Relaxed structures: Ru2Si

Films of Ru2Si with (001) faces were cut to different thicknesses. Each has the bulk's composition, and bare surfaces. The in-plane lattice was held at the bulk's, and all atoms relaxed.

The (001) surface of Ru2Si (C2/m), 5.4 Å film, relaxed in r2SCAN:
6
Lattice="2.8332 0 0 -1.4166 5.0553 0 0 0 16.8292" pbc="T T F"
Ru 0 4.089 6.613
Ru 0 1.273 7.054
Si 1.417 2.952 8.135
Si 1.417 0.078 8.694
Ru 0 1.756 9.775
Ru 1.417 3.995 10.216

The (001) surface of Ru2Si (C2/m), 5.4 Å film, relaxed in PBEsol:
6
Lattice="2.8208 0 0 -1.4104 5.042 0 0 0 16.8292" pbc="T T F"
Ru 0 4.097 6.61
Ru 0 1.272 7.055
Si 1.41 2.947 8.125
Si 1.41 0.074 8.705
Ru 0 1.749 9.774
Ru 1.41 3.967 10.219

The (001) surface of Ru2Si (C2/m), 10.8 Å film, relaxed in r2SCAN:
12
Lattice="2.8332 0 0 -1.4166 5.0553 0 0 0 22.2428" pbc="T T F"
Ru 0 4.096 6.626
Ru 0 1.308 7.029
Si 1.417 2.942 8.142
Si 1.417 0.123 8.645
Ru 0 1.645 9.902
Ru 1.417 3.976 10.329
Ru 1.417 0.568 11.914
Ru 0 2.899 12.341
Si 1.417 4.421 13.598
Si 1.417 1.601 14.1
Ru 0 3.235 15.213
Ru 0 0.448 15.617

The (001) surface of Ru2Si (C2/m), 10.8 Å film, relaxed in PBEsol:
12
Lattice="2.8208 0 0 -1.4104 5.042 0 0 0 22.2428" pbc="T T F"
Ru 0 4.099 6.625
Ru 0 1.307 7.036
Si 1.41 2.939 8.142
Si 1.41 0.124 8.656
Ru 0 1.648 9.912
Ru 1.41 3.964 10.333
Ru 1.41 0.568 11.91
Ru 0 2.884 12.331
Si 1.41 4.408 13.587
Si 1.41 1.593 14.101
Ru 0 3.225 15.207
Ru 0 0.433 15.618

The (001) surface of Ru2Si (C2/m), 16.2 Å film, relaxed in r2SCAN:
18
Lattice="2.8332 0 0 -1.4166 5.0553 0 0 0 27.6565" pbc="T T F"
Ru 0 4.094 6.619
Ru 0 1.304 7.027
Si 1.417 2.939 8.134
Si 1.417 0.115 8.644
Ru 0 1.645 9.896
Ru 1.417 3.974 10.317
Ru 1.417 0.561 11.911
Ru 0 2.902 12.352
Si 1.417 4.427 13.597
Si 1.417 1.632 14.06
Ru 0 3.157 15.305
Ru 0 0.442 15.746
Ru 1.417 2.085 17.339
Ru 0 4.414 17.76
Si 0 0.888 19.012
Si 1.417 3.119 19.522
Ru 0 4.755 20.63
Ru 0 1.965 21.037

The (001) surface of Ru2Si (C2/m), 16.2 Å film, relaxed in PBEsol:
18
Lattice="2.8208 0 0 -1.4104 5.042 0 0 0 27.6565" pbc="T T F"
Ru 0 4.101 6.623
Ru 0 1.307 7.038
Si 1.41 2.941 8.138
Si 1.41 0.122 8.658
Ru 0 1.649 9.914
Ru 1.41 3.966 10.326
Ru 1.41 0.564 11.908
Ru 0 2.895 12.346
Si 1.41 4.416 13.596
Si 1.41 1.627 14.061
Ru 0 3.148 15.31
Ru 0 0.437 15.749
Ru 1.41 2.077 17.33
Ru 0 4.393 17.742
Si 0 0.879 18.999
Si 1.41 3.102 19.518
Ru 0 4.735 20.618
Ru 0 1.941 21.034

The (001) surface of Ru2Si (C2/m), 21.7 Å film, relaxed in r2SCAN:
24
Lattice="2.8332 0 0 -1.4166 5.0553 0 0 0 33.0701" pbc="T T F"
Ru 0 4.093 6.616
Ru 0 1.303 7.023
Si 1.417 2.938 8.13
Si 1.417 0.115 8.639
Ru 0 1.643 9.892
Ru 1.417 3.972 10.314
Ru 1.417 0.559 11.905
Ru 0 2.9 12.348
Si 1.417 4.424 13.59
Si 1.417 1.627 14.058
Ru 0 3.158 15.3
Ru 0 0.442 15.734
Ru 1.417 2.076 17.337
Ru 0 4.415 17.77
Si 0 0.891 19.012
Si 1.417 3.149 19.48
Ru 0 4.674 20.722
Ru 0 1.959 21.165
Ru 1.417 3.601 22.757
Ru 1.417 0.875 23.178
Si 0 2.403 24.431
Si 1.417 4.635 24.94
Ru 1.417 1.215 26.048
Ru 0 3.48 26.455

The (001) surface of Ru2Si (C2/m), 21.7 Å film, relaxed in PBEsol:
24
Lattice="2.8208 0 0 -1.4104 5.042 0 0 0 33.0701" pbc="T T F"
Ru 0 4.105 6.623
Ru 0 1.311 7.038
Si 1.41 2.944 8.138
Si 1.41 0.125 8.658
Ru 0 1.652 9.914
Ru 1.41 3.968 10.326
Ru 1.41 0.566 11.907
Ru 0 2.896 12.348
Si 1.41 4.418 13.593
Si 1.41 1.626 14.063
Ru 0 3.151 15.312
Ru 0 0.44 15.742
Ru 1.41 2.071 17.329
Ru 0 4.402 17.758
Si 0 0.885 19.007
Si 1.41 3.136 19.477
Ru 0 4.657 20.722
Ru 0 1.945 21.164
Ru 1.41 3.585 22.744
Ru 1.41 0.859 23.156
Si 0 2.386 24.412
Si 1.41 4.609 24.932
Ru 1.41 1.201 26.033
Ru 0 3.449 26.447
